Relaxed structures: FeSi2

In FeSi2, one Fe atom in 8 (site 2 of 2) was replaced by Ti, Cr or W. All runs used one cell of 24 atoms, in which the atoms and the lattice relaxed.

FeSi2 (Cmce), relaxed in vdW-DF2 (VASP):
{"group": "Cmce", "cell": {"a": 10.129, "b": 7.887, "c": 7.975}, "sites": [["Fe", "8d", 0.2187, 0, 0], ["Fe", "8f", 0, 0.1954, 0.1892], ["Si", "16g", 0.1268, 0.0425, 0.7291], ["Si", "16g", 0.1271, 0.2271, 0.4531]]}

FeSi2 (Cmce), relaxed in HISS+SOC (our DFT code):
{"group": "Cmce", "cell": {"a": 9.733, "b": 7.596, "c": 7.685}, "sites": [["Fe", "8d", 0.216, 0, 0], ["Fe", "8f", 0, 0.1935, 0.1841], ["Si", "16g", 0.1271, 0.0434, 0.7274], ["Si", "16g", 0.1283, 0.2271, 0.4493]]}

Ti substituting for Fe (site 2 of 2) in FeSi2 (Cmce), 1 in 8, relaxed in r2SCAN (our DFT code):
24
Lattice="5.0079 -3.8736 0.0612 5.0079 3.8736 -0.0612 0 -0.1229 7.8081" pbc="T T T"
Si 3.72 1.787 0.363
Si 6.296 1.787 0.363
Ti 5.008 -2.693 1.218
Si 3.76 -0.39 1.763
Si 6.256 -0.39 1.763
Si 1.385 -0.458 2.253
Si 8.63 -0.458 2.253
Fe 5.008 1.478 2.421
Si 3.72 -2.209 3.557
Si 6.296 -2.209 3.557
Fe 2.865 -0.081 3.948
Fe 7.151 -0.081 3.948
Si 3.721 2.036 4.289
Si 6.295 2.036 4.289
Fe 5.008 -1.578 5.402
Si 1.272 0.267 5.688
Si 8.744 0.267 5.688
Si 3.744 0.295 6.031
Si 6.272 0.295 6.031
Fe 5.008 2.328 6.338
Si 3.617 -1.751 7.367
Si 6.399 -1.751 7.367
Fe 2.17 -0.062 7.804
Fe 7.845 -0.062 7.804

Ti substituting for Fe (site 2 of 2) in FeSi2 (Cmce), 1 in 8, relaxed in PBEsol (our DFT code):
24
Lattice="4.9793 -3.8776 0.0621 4.9793 3.8776 -0.0621 0 -0.1252 7.7965" pbc="T T T"
Fe 2.148 0.063 -0.001
Fe 7.811 0.063 -0.001
Si 3.695 1.785 0.373
Si 6.264 1.785 0.373
Ti 4.979 -2.7 1.212
Si 3.738 -0.401 1.756
Si 6.22 -0.401 1.756
Si 1.362 -0.468 2.255
Si 8.596 -0.468 2.255
Fe 4.979 1.466 2.425
Si 3.699 -2.21 3.539
Si 6.259 -2.21 3.539
Fe 2.853 -0.081 3.942
Fe 7.106 -0.081 3.942
Si 3.696 2.038 4.29
Si 6.263 2.038 4.29
Fe 4.979 -1.57 5.39
Si 1.261 0.272 5.674
Si 8.697 0.272 5.674
Si 3.725 0.3 6.026
Si 6.234 0.3 6.026
Fe 4.979 2.337 6.335
Si 3.598 -1.752 7.345
Si 6.361 -1.752 7.345

Ti substituting for Fe (site 2 of 2) in FeSi2 (Cmce), 1 in 8, relaxed in vdW-DF2 (VASP):
24
Lattice="5.2004 -3.9271 0.0408 5.2004 3.9271 -0.0408 0 -0.0786 8.1288" pbc="T T T"
Si 3.875 1.829 0.324
Si 6.526 1.829 0.324
Ti 5.2 -2.601 1.46
Si 3.941 -0.297 1.864
Si 6.46 -0.297 1.864
Si 1.553 -0.405 2.279
Si 8.848 -0.405 2.279
Fe 5.2 1.668 2.505
Si 3.859 -2.271 3.767
Si 6.542 -2.271 3.767
Fe 2.994 -0.083 4.112
Fe 7.406 -0.083 4.112
Si 3.881 2.092 4.446
Si 6.52 2.092 4.446
Fe 5.2 -1.614 5.573
Si 1.341 0.273 5.941
Si 9.06 0.273 5.941
Si 3.896 0.279 6.257
Si 6.505 0.279 6.257
Fe 5.2 2.353 6.575
Si 3.878 -1.798 7.675
Si 6.523 -1.798 7.675
Fe 2.311 -0.032 8.116
Fe 8.09 -0.032 8.116

Ti substituting for Fe (site 2 of 2) in FeSi2 (Cmce), 1 in 8, relaxed in r2SCAN+rVV10 (our DFT code):
24
Lattice="4.9955 -3.8691 0.0611 4.9955 3.8691 -0.0611 0 -0.1229 7.7958" pbc="T T T"
Si 3.71 1.783 0.366
Si 6.281 1.783 0.366
Ti 4.996 -2.692 1.214
Si 3.75 -0.392 1.759
Si 6.241 -0.392 1.759
Si 1.379 -0.46 2.251
Si 8.612 -0.46 2.251
Fe 4.996 1.472 2.421
Si 3.71 -2.206 3.548
Si 6.281 -2.206 3.548
Fe 2.861 -0.08 3.941
Fe 7.131 -0.08 3.941
Si 3.711 2.035 4.284
Si 6.28 2.035 4.284
Fe 4.996 -1.573 5.39
Si 1.269 0.269 5.677
Si 8.722 0.269 5.677
Si 3.735 0.296 6.023
Si 6.256 0.296 6.023
Fe 4.996 2.328 6.331
Si 3.609 -1.749 7.353
Si 6.382 -1.749 7.353
Fe 2.162 -0.063 7.792
Fe 7.829 -0.063 7.792

Ti substituting for Fe (site 2 of 2) in FeSi2 (Cmce), 1 in 8, relaxed in HISS+SOC (our DFT code):
24
Lattice="4.9729 -3.8181 0.0652 4.9729 3.8181 -0.0652 0 -0.1302 7.7452" pbc="T T T"
Si 3.695 1.766 0.366
Si 6.251 1.766 0.366
Ti 4.973 -2.672 1.183
Si 3.723 -0.375 1.746
Si 6.223 -0.375 1.746
Si 1.38 -0.449 2.243
Si 8.566 -0.449 2.243
Fe 4.973 1.44 2.437
Si 3.677 -2.176 3.523
Si 6.269 -2.176 3.523
Fe 2.858 -0.078 3.912
Fe 7.088 -0.078 3.912
Si 3.698 2 4.266
Si 6.248 2 4.266
Fe 4.973 -1.563 5.314
Si 1.269 0.249 5.648
Si 8.677 0.249 5.648
Si 3.713 0.28 5.976
Si 6.232 0.28 5.976
Fe 4.973 2.289 6.316
Si 3.596 -1.735 7.305
Si 6.35 -1.735 7.305
Fe 2.16 -0.075 7.733
Fe 7.786 -0.075 7.733

Cr substituting for Fe (site 2 of 2) in FeSi2 (Cmce), 1 in 8, relaxed in r2SCAN (our DFT code):
24
Lattice="4.9007 -3.8764 0.0231 4.9007 3.8764 -0.0231 0 -0.0464 7.7951" pbc="T T T"
Fe 2.117 0.031 0.013
Fe 7.684 0.031 0.013
Si 3.639 1.766 0.384
Si 6.162 1.766 0.384
Cr 4.901 -2.48 1.391
Si 3.663 -0.358 1.771
Si 6.138 -0.358 1.771
Si 1.247 -0.41 2.166
Si 8.555 -0.41 2.166
Fe 4.901 1.46 2.438
Si 3.648 -2.147 3.525
Si 6.153 -2.147 3.525
Fe 2.774 -0.027 3.911
Fe 7.028 -0.027 3.911
Si 3.64 2.089 4.283
Si 6.161 2.089 4.283
Fe 4.901 -1.514 5.357
Si 1.241 0.32 5.669
Si 8.56 0.32 5.669
Si 3.656 0.328 6.023
Si 6.146 0.328 6.023
Fe 4.901 2.359 6.331
Si 3.632 -1.759 7.371
Si 6.169 -1.759 7.371

Cr substituting for Fe (site 2 of 2) in FeSi2 (Cmce), 1 in 8, relaxed in PBEsol (our DFT code):
24
Lattice="4.8827 -3.8774 0.0243 4.8827 3.8774 -0.0243 0 -0.0489 7.7843" pbc="T T T"
Fe 2.095 0.033 0.015
Fe 7.671 0.033 0.015
Si 3.625 1.764 0.39
Si 6.141 1.764 0.39
Cr 4.883 -2.486 1.387
Si 3.649 -0.37 1.765
Si 6.117 -0.37 1.765
Si 1.238 -0.412 2.168
Si 8.527 -0.412 2.168
Fe 4.883 1.45 2.436
Si 3.632 -2.15 3.509
Si 6.133 -2.15 3.509
Fe 2.77 -0.028 3.907
Fe 6.996 -0.028 3.907
Si 3.624 2.089 4.283
Si 6.141 2.089 4.283
Fe 4.883 -1.509 5.344
Si 1.234 0.325 5.655
Si 8.532 0.325 5.655
Si 3.643 0.329 6.018
Si 6.123 0.329 6.018
Fe 4.883 2.365 6.325
Si 3.619 -1.76 7.358
Si 6.146 -1.76 7.358

Cr substituting for Fe (site 2 of 2) in FeSi2 (Cmce), 1 in 8, relaxed in vdW-DF2 (VASP):
24
Lattice="5.0603 -3.9673 0.0167 5.0603 3.9673 -0.0167 0 -0.0333 8.0197" pbc="T T T"
Fe 2.206 0.028 0.008
Fe 7.915 0.028 0.008
Si 3.77 1.811 0.373
Si 6.351 1.811 0.373
Cr 5.06 -2.49 1.467
Si 3.779 -0.348 1.846
Si 6.341 -0.348 1.846
Si 1.288 -0.391 2.199
Si 8.832 -0.391 2.199
Fe 5.06 1.522 2.496
Si 3.779 -2.181 3.642
Si 6.342 -2.181 3.642
Fe 2.843 -0.017 4.025
Fe 7.277 -0.017 4.025
Si 3.77 2.142 4.384
Si 6.351 2.142 4.384
Fe 5.06 -1.564 5.522
Si 1.282 0.319 5.85
Si 8.839 0.319 5.85
Si 3.772 0.321 6.179
Si 6.349 0.321 6.179
Fe 5.06 2.397 6.497
Si 3.767 -1.8 7.61
Si 6.354 -1.8 7.61

Cr substituting for Fe (site 2 of 2) in FeSi2 (Cmce), 1 in 8, relaxed in r2SCAN+rVV10 (our DFT code):
24
Lattice="4.8907 -3.8712 0.0235 4.8907 3.8712 -0.0235 0 -0.0472 7.7828" pbc="T T T"
Fe 2.11 0.031 0.013
Fe 7.671 0.031 0.013
Si 3.631 1.763 0.385
Si 6.151 1.763 0.385
Cr 4.891 -2.48 1.386
Si 3.656 -0.36 1.766
Si 6.126 -0.36 1.766
Si 1.244 -0.411 2.164
Si 8.537 -0.411 2.164
Fe 4.891 1.455 2.436
Si 3.64 -2.145 3.517
Si 6.141 -2.145 3.517
Fe 2.771 -0.027 3.905
Fe 7.011 -0.027 3.905
Si 3.632 2.086 4.279
Si 6.15 2.086 4.279
Fe 4.891 -1.51 5.346
Si 1.238 0.321 5.658
Si 8.543 0.321 5.658
Si 3.648 0.329 6.014
Si 6.133 0.329 6.014
Fe 4.891 2.358 6.323
Si 3.624 -1.757 7.357
Si 6.157 -1.757 7.357

Cr substituting for Fe (site 2 of 2) in FeSi2 (Cmce), 1 in 8, relaxed in HSE06 (our DFT code):
24
Lattice="4.8836 -3.8482 0.023 4.8836 3.8482 -0.023 0 -0.046 7.7669" pbc="T T T"
Fe 2.115 0.026 0.01
Fe 7.652 0.026 0.01
Si 3.623 1.756 0.392
Si 6.144 1.756 0.392
Cr 4.884 -2.465 1.365
Si 3.65 -0.345 1.764
Si 6.117 -0.345 1.764
Si 1.248 -0.405 2.158
Si 8.519 -0.405 2.158
Fe 4.884 1.452 2.457
Si 3.634 -2.131 3.504
Si 6.133 -2.131 3.504
Fe 2.772 -0.028 3.895
Fe 6.995 -0.028 3.895
Si 3.626 2.072 4.28
Si 6.141 2.072 4.28
Fe 4.884 -1.502 5.314
Si 1.241 0.312 5.651
Si 8.527 0.312 5.651
Si 3.644 0.324 6
Si 6.123 0.324 6
Fe 4.884 2.347 6.335
Si 3.616 -1.749 7.329
Si 6.151 -1.749 7.329

Cr substituting for Fe (site 2 of 2) in FeSi2 (Cmce), 1 in 8, relaxed in HISS+SOC (our DFT code):
24
Lattice="4.8604 -3.8207 0.0214 4.8604 3.8207 -0.0214 0 -0.0429 7.7288" pbc="T T T"
Fe 2.108 0.022 0.009
Fe 7.613 0.022 0.009
Si 3.606 1.744 0.394
Si 6.115 1.744 0.394
Cr 4.86 -2.439 1.356
Si 3.63 -0.335 1.755
Si 6.091 -0.335 1.755
Si 1.244 -0.399 2.146
Si 8.477 -0.399 2.146
Fe 4.86 1.446 2.454
Si 3.617 -2.112 3.485
Si 6.104 -2.112 3.485
Fe 2.759 -0.026 3.875
Fe 6.962 -0.026 3.875
Si 3.611 2.057 4.263
Si 6.11 2.057 4.263
Fe 4.86 -1.493 5.28
Si 1.237 0.307 5.625
Si 8.484 0.307 5.625
Si 3.626 0.322 5.969
Si 6.095 0.322 5.969
Fe 4.86 2.328 6.312
Si 3.6 -1.736 7.287
Si 6.121 -1.736 7.287

W substituting for Fe (site 2 of 2) in FeSi2 (Cmce), 1 in 8, relaxed in r2SCAN (our DFT code):
24
Lattice="4.9234 -3.9075 0.0404 4.9234 3.9075 -0.0404 0 -0.0812 7.86" pbc="T T T"
Fe 2.132 0.046 0.006
Fe 7.715 0.046 0.006
Si 3.654 1.782 0.379
Si 6.193 1.782 0.379
W 4.923 -2.558 1.361
Si 3.675 -0.349 1.794
Si 6.172 -0.349 1.794
Si 1.288 -0.496 2.226
Si 8.558 -0.496 2.226
Fe 4.923 1.45 2.471
Si 3.656 -2.181 3.588
Si 6.191 -2.181 3.588
Fe 2.787 -0.045 3.962
Fe 7.06 -0.045 3.962
Si 3.657 2.081 4.325
Si 6.19 2.081 4.325
Fe 4.923 -1.536 5.397
Si 1.247 0.301 5.711
Si 8.6 0.301 5.711
Si 3.674 0.321 6.068
Si 6.173 0.321 6.068
Fe 4.923 2.366 6.384
Si 3.607 -1.769 7.365
Si 6.239 -1.769 7.365

W substituting for Fe (site 2 of 2) in FeSi2 (Cmce), 1 in 8, relaxed in PBEsol (our DFT code):
24
Lattice="4.9006 -3.9087 0.0444 4.9006 3.9087 -0.0444 0 -0.0894 7.8487" pbc="T T T"
Fe 2.108 0.05 0.008
Fe 7.693 0.05 0.008
Si 3.635 1.781 0.386
Si 6.166 1.781 0.386
W 4.901 -2.572 1.35
Si 3.658 -0.361 1.786
Si 6.144 -0.361 1.786
Si 1.276 -0.505 2.234
Si 8.525 -0.505 2.234
Fe 4.901 1.436 2.47
Si 3.636 -2.188 3.572
Si 6.165 -2.188 3.572
Fe 2.78 -0.05 3.957
Fe 7.021 -0.05 3.957
Si 3.637 2.077 4.327
Si 6.164 2.077 4.327
Fe 4.901 -1.533 5.383
Si 1.238 0.302 5.697
Si 8.563 0.302 5.697
Si 3.658 0.321 6.062
Si 6.143 0.321 6.062
Fe 4.901 2.37 6.379
Si 3.589 -1.77 7.348
Si 6.212 -1.77 7.348

W substituting for Fe (site 2 of 2) in FeSi2 (Cmce), 1 in 8, relaxed in vdW-DF2 (VASP):
24
Lattice="5.08 -4.0026 0.0332 5.08 4.0026 -0.0332 0 -0.0663 8.0923" pbc="T T T"
Fe 2.211 0.048 0.003
Fe 7.949 0.048 0.003
Si 3.783 1.829 0.366
Si 6.377 1.829 0.366
W 5.08 -2.583 1.43
Si 3.788 -0.334 1.873
Si 6.372 -0.334 1.873
Si 1.335 -0.491 2.259
Si 8.825 -0.491 2.259
Fe 5.08 1.509 2.536
Si 3.784 -2.216 3.719
Si 6.376 -2.216 3.719
Fe 2.854 -0.033 4.081
Fe 7.306 -0.033 4.081
Si 3.786 2.139 4.431
Si 6.374 2.139 4.431
Fe 5.08 -1.578 5.571
Si 1.286 0.304 5.897
Si 8.874 0.304 5.897
Si 3.788 0.32 6.23
Si 6.372 0.32 6.23
Fe 5.08 2.41 6.558
Si 3.736 -1.809 7.601
Si 6.424 -1.809 7.601

W substituting for Fe (site 2 of 2) in FeSi2 (Cmce), 1 in 8, relaxed in r2SCAN+rVV10 (our DFT code):
24
Lattice="4.9128 -3.9022 0.0413 4.9128 3.9022 -0.0413 0 -0.083 7.8472" pbc="T T T"
Fe 2.124 0.046 0.006
Fe 7.701 0.046 0.006
Si 3.645 1.779 0.38
Si 6.18 1.779 0.38
W 4.913 -2.558 1.355
Si 3.667 -0.351 1.789
Si 6.159 -0.351 1.789
Si 1.285 -0.497 2.225
Si 8.54 -0.497 2.225
Fe 4.913 1.445 2.469
Si 3.647 -2.18 3.58
Si 6.178 -2.18 3.58
Fe 2.783 -0.046 3.955
Fe 7.042 -0.046 3.955
Si 3.648 2.077 4.321
Si 6.177 2.077 4.321
Fe 4.913 -1.532 5.386
Si 1.244 0.301 5.7
Si 8.582 0.301 5.7
Si 3.666 0.321 6.059
Si 6.159 0.321 6.059
Fe 4.913 2.365 6.377
Si 3.598 -1.767 7.351
Si 6.227 -1.767 7.351

W substituting for Fe (site 2 of 2) in FeSi2 (Cmce), 1 in 8, relaxed in HSE06 (our DFT code):
24
Lattice="4.9094 -3.8787 0.0433 4.9094 3.8787 -0.0433 0 -0.0867 7.8354" pbc="T T T"
Fe 2.135 0.042 0.001
Fe 7.684 0.042 0.001
Si 3.639 1.773 0.387
Si 6.179 1.773 0.387
W 4.909 -2.55 1.332
Si 3.666 -0.34 1.786
Si 6.153 -0.34 1.786
Si 1.296 -0.492 2.224
Si 8.523 -0.492 2.224
Fe 4.909 1.44 2.494
Si 3.645 -2.17 3.568
Si 6.174 -2.17 3.568
Fe 2.788 -0.049 3.949
Fe 7.03 -0.049 3.949
Si 3.644 2.059 4.323
Si 6.175 2.059 4.323
Fe 4.909 -1.526 5.358
Si 1.249 0.289 5.695
Si 8.57 0.289 5.695
Si 3.665 0.314 6.047
Si 6.154 0.314 6.047
Fe 4.909 2.354 6.394
Si 3.591 -1.762 7.325
Si 6.228 -1.762 7.325

W substituting for Fe (site 2 of 2) in FeSi2 (Cmce), 1 in 8, relaxed in HISS+SOC (our DFT code):
24
Lattice="4.8886 -3.8512 0.0416 4.8886 3.8512 -0.0416 0 -0.0831 7.8001" pbc="T T T"
Si 3.624 1.764 0.39
Si 6.153 1.764 0.39
W 4.889 -2.526 1.323
Si 3.649 -0.328 1.779
Si 6.129 -0.328 1.779
Si 1.296 -0.485 2.213
Si 8.481 -0.485 2.213
Fe 4.889 1.436 2.494
Si 3.63 -2.153 3.55
Si 6.148 -2.153 3.55
Fe 2.778 -0.048 3.93
Fe 6.999 -0.048 3.93
Si 3.63 2.044 4.308
Si 6.147 2.044 4.308
Fe 4.889 -1.515 5.326
Si 1.246 0.283 5.671
Si 8.531 0.283 5.671
Si 3.649 0.313 6.018
Si 6.128 0.313 6.018
Fe 4.889 2.338 6.376
Si 3.575 -1.751 7.284
Si 6.202 -1.751 7.284
Fe 2.131 -0.046 7.799
Fe 7.647 -0.046 7.799
